Relaxed structures: Ag2Cd2InGa

Biaxial strain was applied to Ag2Cd2InGa in the (001) plane. Positive strain is tensile. Indices refer to the conventional cell of the ordered crystal (Pm). The atoms and the rest of the lattice relaxed, so that the only stress is the imposed one.

Ag2Cd2InGa (Pm), relaxed in r2SCAN+D3(BJ)-ATM:
{"group": "Pm", "cell": {"a": 5.466, "b": 3.064, "c": 7.043, "beta": 93.94}, "sites": [["Ag", "1a", 0.0123, 0, 0.0129], ["Ag", "1b", 0.4853, 0.5, 0.0026], ["Cd", "1a", 0.2987, 0, 0.6685], ["Cd", "1b", 0.8049, 0.5, 0.6958], ["Ga", "1b", 0.1999, 0.5, 0.3198], ["In", "1a", 0.6989, 0, 0.3278]]}

Ag2Cd2InGa (Pm), relaxed in HSE06 (doubtful: it relaxed to a cell whose proportions differ from the given one's by over 8%):
{"group": "Pm", "cell": {"a": 5.322, "b": 3.274, "c": 7.014, "beta": 90.33}, "sites": [["Ag", "1a", 0.007, 0, 0.0121], ["Ag", "1b", 0.4882, 0.5, 0.003], ["Cd", "1a", 0.3379, 0, 0.6743], ["Cd", "1b", 0.8467, 0.5, 0.6846], ["Ga", "1b", 0.1598, 0.5, 0.3273], ["In", "1a", 0.6604, 0, 0.3261]]}

Ag2Cd2InGa (Pm), +1.2% biaxial strain in the (001) plane, relaxed in r2SCAN:
{"group": "Pm", "cell": {"a": 5.605, "b": 3.114, "c": 6.976, "beta": 93.62}, "sites": [["Ag", "1a", 0.0183, 0, 0.013], ["Ag", "1b", 0.48, 0.5, 0.0027], ["Cd", "1a", 0.3019, 0, 0.6679], ["Cd", "1b", 0.8072, 0.5, 0.6976], ["Ga", "1b", 0.1959, 0.5, 0.3211], ["In", "1a", 0.6967, 0, 0.3251]]}

Ag2Cd2InGa (Pm), +1.2% biaxial strain in the (001) plane, relaxed in PBEsol:
{"group": "Pm", "cell": {"a": 5.475, "b": 3.098, "c": 6.925, "beta": 93.16}, "sites": [["Ag", "1a", 0.0154, 0, 0.0128], ["Ag", "1b", 0.4841, 0.5, 0.003], ["Cd", "1a", 0.3061, 0, 0.6697], ["Cd", "1b", 0.8124, 0.5, 0.6951], ["Ga", "1b", 0.1908, 0.5, 0.3208], ["In", "1a", 0.6912, 0, 0.326]]}

Ag2Cd2InGa (Pm), +1.2% biaxial strain in the (001) plane, relaxed in r2SCAN+D3(BJ)-ATM:
{"group": "Pm", "cell": {"a": 5.53, "b": 3.1, "c": 6.963, "beta": 93.22}, "sites": [["Ag", "1a", 0.0158, 0, 0.013], ["Ag", "1b", 0.4833, 0.5, 0.0026], ["Cd", "1a", 0.3052, 0, 0.6685], ["Cd", "1b", 0.8117, 0.5, 0.6955], ["Ga", "1b", 0.1919, 0.5, 0.3216], ["In", "1a", 0.6921, 0, 0.3262]]}

Ag2Cd2InGa (Pm), +1.2% biaxial strain in the (001) plane, relaxed in HSE06 (doubtful: it relaxed to a cell whose proportions differ from the given one's by over 8%):
{"group": "Pm", "cell": {"a": 5.393, "b": 3.313, "c": 6.963, "beta": 90.35}, "sites": [["Ag", "1a", 0.0101, 0, 0.0125], ["Ag", "1b", 0.4861, 0.5, 0.0029], ["Cd", "1a", 0.3361, 0, 0.6738], ["Cd", "1b", 0.8453, 0.5, 0.6864], ["Ga", "1b", 0.1607, 0.5, 0.3269], ["In", "1a", 0.6617, 0, 0.3249]]}

Ag2Cd2InGa (Pm), +2.4% biaxial strain in the (001) plane, relaxed in r2SCAN:
{"group": "Pm", "cell": {"a": 5.672, "b": 3.151, "c": 6.909, "beta": 93.43}, "sites": [["Ag", "1a", 0.0218, 0, 0.0129], ["Ag", "1b", 0.4765, 0.5, 0.0031], ["Cd", "1a", 0.3047, 0, 0.6674], ["Cd", "1b", 0.8088, 0.5, 0.6986], ["Ga", "1b", 0.1927, 0.5, 0.3219], ["In", "1a", 0.6954, 0, 0.3235]]}

Ag2Cd2InGa (Pm), +2.4% biaxial strain in the (001) plane, relaxed in PBEsol:
{"group": "Pm", "cell": {"a": 5.54, "b": 3.134, "c": 6.858, "beta": 92.84}, "sites": [["Ag", "1a", 0.0185, 0, 0.0132], ["Ag", "1b", 0.4813, 0.5, 0.0029], ["Cd", "1a", 0.3096, 0, 0.6692], ["Cd", "1b", 0.8159, 0.5, 0.6957], ["Ga", "1b", 0.1865, 0.5, 0.3218], ["In", "1a", 0.6881, 0, 0.3246]]}

Ag2Cd2InGa (Pm), +2.4% biaxial strain in the (001) plane, relaxed in r2SCAN+D3(BJ)-ATM:
{"group": "Pm", "cell": {"a": 5.596, "b": 3.137, "c": 6.896, "beta": 93.01}, "sites": [["Ag", "1a", 0.0192, 0, 0.013], ["Ag", "1b", 0.4801, 0.5, 0.0028], ["Cd", "1a", 0.3078, 0, 0.6681], ["Cd", "1b", 0.8136, 0.5, 0.6963], ["Ga", "1b", 0.1887, 0.5, 0.3225], ["In", "1a", 0.6906, 0, 0.3247]]}

Ag2Cd2InGa (Pm), +2.4% biaxial strain in the (001) plane, relaxed in HSE06 (doubtful: it relaxed to a cell whose proportions differ from the given one's by over 8%):
{"group": "Pm", "cell": {"a": 5.459, "b": 3.352, "c": 6.917, "beta": 90.11}, "sites": [["Ag", "1a", 0.0133, 0, 0.9873], ["Ag", "1b", 0.4837, 0.5, 0.997], ["Cd", "1a", 0.3364, 0, 0.3264], ["Cd", "1b", 0.8459, 0.5, 0.3123], ["Ga", "1b", 0.1595, 0.5, 0.6731], ["In", "1a", 0.6613, 0, 0.6765]]}

Ag2Cd2InGa (Pm), +3.6% biaxial strain in the (001) plane, relaxed in r2SCAN:
{"group": "Pm", "cell": {"a": 5.738, "b": 3.188, "c": 6.848, "beta": 93.78}, "sites": [["Ag", "1a", 0.0258, 0, 0.0124], ["Ag", "1b", 0.4718, 0.5, 0.004], ["Cd", "1a", 0.3041, 0, 0.6666], ["Cd", "1b", 0.8056, 0.5, 0.7008], ["Ga", "1b", 0.1936, 0.5, 0.3222], ["In", "1a", 0.699, 0, 0.3215]]}

Ag2Cd2InGa (Pm), +3.6% biaxial strain in the (001) plane, relaxed in PBEsol:
{"group": "Pm", "cell": {"a": 5.605, "b": 3.171, "c": 6.789, "beta": 92.72}, "sites": [["Ag", "1a", 0.0226, 0, 0.0131], ["Ag", "1b", 0.4771, 0.5, 0.0032], ["Cd", "1a", 0.3116, 0, 0.6684], ["Cd", "1b", 0.8166, 0.5, 0.697], ["Ga", "1b", 0.1844, 0.5, 0.3229], ["In", "1a", 0.6878, 0, 0.3227]]}

Ag2Cd2InGa (Pm), +3.6% biaxial strain in the (001) plane, relaxed in r2SCAN+D3(BJ)-ATM:
{"group": "Pm", "cell": {"a": 5.661, "b": 3.173, "c": 6.832, "beta": 93.05}, "sites": [["Ag", "1a", 0.023, 0, 0.0128], ["Ag", "1b", 0.476, 0.5, 0.0033], ["Cd", "1a", 0.3088, 0, 0.6674], ["Cd", "1b", 0.813, 0.5, 0.6978], ["Ga", "1b", 0.1876, 0.5, 0.3231], ["In", "1a", 0.6916, 0, 0.3229]]}

Ag2Cd2InGa (Pm), +3.6% biaxial strain in the (001) plane, relaxed in HSE06 (doubtful: it relaxed to a cell whose proportions differ from the given one's by over 8%):
{"group": "Pm", "cell": {"a": 5.518, "b": 3.391, "c": 6.877, "beta": 91.4}, "sites": [["Ag", "1a", 0.0174, 0, 0.0133], ["Ag", "1b", 0.4796, 0.5, 0.0026], ["Cd", "1a", 0.3312, 0, 0.6715], ["Cd", "1b", 0.84, 0.5, 0.6909], ["Ga", "1b", 0.1644, 0.5, 0.3265], ["In", "1a", 0.6675, 0, 0.3227]]}

Ag2Cd2InGa (Pm), +3.6% biaxial strain in the (001) plane, other dimensions held, relaxed in r2SCAN:
{"group": "Pm", "cell": {"a": 5.738, "b": 3.188, "c": 7.051, "beta": 94.32}, "sites": [["Ag", "1a", 0.0235, 0, 0.0123], ["Ag", "1b", 0.4719, 0.5, 0.0032], ["Cd", "1a", 0.2976, 0, 0.6676], ["Cd", "1b", 0.7993, 0.5, 0.7028], ["Ga", "1b", 0.2025, 0.5, 0.3196], ["In", "1a", 0.7052, 0, 0.3221]]}

Ag2Cd2InGa (Pm), +3.6% biaxial strain in the (001) plane, other dimensions held, relaxed in PBEsol:
{"group": "Pm", "cell": {"a": 5.605, "b": 3.171, "c": 7.009, "beta": 94.01}, "sites": [["Ag", "1a", 0.0203, 0, 0.0126], ["Ag", "1b", 0.4769, 0.5, 0.0028], ["Cd", "1a", 0.3008, 0, 0.6696], ["Cd", "1b", 0.8048, 0.5, 0.7002], ["Ga", "1b", 0.1979, 0.5, 0.3191], ["In", "1a", 0.6993, 0, 0.3231]]}

Ag2Cd2InGa (Pm), +3.6% biaxial strain in the (001) plane, other dimensions held, relaxed in r2SCAN+D3(BJ)-ATM:
{"group": "Pm", "cell": {"a": 5.661, "b": 3.173, "c": 7.048, "beta": 94.19}, "sites": [["Ag", "1a", 0.0201, 0, 0.0124], ["Ag", "1b", 0.4758, 0.5, 0.0028], ["Cd", "1a", 0.2987, 0, 0.6683], ["Cd", "1b", 0.802, 0.5, 0.7007], ["Ga", "1b", 0.2009, 0.5, 0.3196], ["In", "1a", 0.7024, 0, 0.3235]]}

Ag2Cd2InGa (Pm), +3.6% biaxial strain in the (001) plane, other dimensions held, relaxed in HSE06 (doubtful: it relaxed to a cell whose proportions differ from the given one's by over 8%):
{"group": "Pm", "cell": {"a": 5.521, "b": 3.391, "c": 7.01, "beta": 90.45}, "sites": [["Ag", "1a", 0.0156, 0, 0.0126], ["Ag", "1b", 0.4813, 0.5, 0.0028], ["Cd", "1a", 0.3348, 0, 0.6732], ["Cd", "1b", 0.8431, 0.5, 0.6899], ["Ga", "1b", 0.1613, 0.5, 0.3266], ["In", "1a", 0.6638, 0, 0.3224]]}
